Cubic Nb4Ru8LiIn3 from first principles

This crystal was modelled from NbRh2Zn (Fm-3m) by replacing Rh by Ru, then replacing Zn by Li, then replacing 75% of the Li by In in an ordered pattern.

VASP relaxed the cell in r2SCAN, with PBE PAW potentials (Li_sv, Nb_sv, Ru_pv, In_d), a 520 eV cutoff, Gaussian smearing of 0.1 eV. That geometry also served for revTPSS (VASP). A copy was also relaxed with PBEsol (VASP) and the machine-learned potential PET-MAD-S 1.6.

Computing times, on virtual CPUs of a shared Intel Xeon server
Method | k-points | One run
r2SCAN (VASP) | 5×5×5 | not given
r2SCAN (GPAW) | 5×5×5 | 17 min on 8 CPUs
PBEsol (VASP) | 5×5×5 | not given
revTPSS (VASP) | 5×5×5 | not given
PET-MAD-S 1.6 | n/a | under 1 s on 1 CPU
One run is the wall time to compute the 16-atom cell from scratch, at fixed geometry with those k-points, plus any analysis of its bands, orbitals and charges, which differs between methods.

The density of states is a broadened average over interpolated bands, and can be 20% or more from the value at the Fermi level itself.

data_Nb4Ru8LiIn3
_symmetry_space_group_name_H-M 'Pm-3m'
_symmetry_Int_Tables_number 221
_cell_length_a 6.291
_cell_length_b 6.291
_cell_length_c 6.291
_cell_angle_alpha 90
_cell_angle_beta 90
_cell_angle_gamma 90
loop_
_atom_site_label
_atom_site_fract_x
_atom_site_fract_y
_atom_site_fract_z
In1 0 0.5 0.5
Li1 0 0 0
Nb1 0 0 0.5
Nb2 0.5 0.5 0.5
Ru1 0.2457 0.2457 0.2457

Property | Method and value
Formation energy (eV/atom) | r2SCAN gives −0.293, PBEsol gives −0.192, PET-MAD-S 1.6 gives −0.335
Volume per atom (Å³) | r2SCAN gives 15.56, PBEsol gives 15.25, PET-MAD-S 1.6 gives 15.55
Bulk modulus (GPa) | PET-MAD-S 1.6 gives 199
Density of states within 0.4 eV of E_F (states/eV per atom) | r2SCAN gives 0.56, PBEsol gives 0.60, revTPSS gives 0.62

It has no band gap in r2SCAN, and the states at the Fermi level are mainly Ru d.

At 0 K, PET-MAD-S 1.6 finds no imaginary vibration at the zone centre. Its r2SCAN energy of mixing from NbRu2Li and NbRu2In in the Fm-3m structure is +16 meV/atom.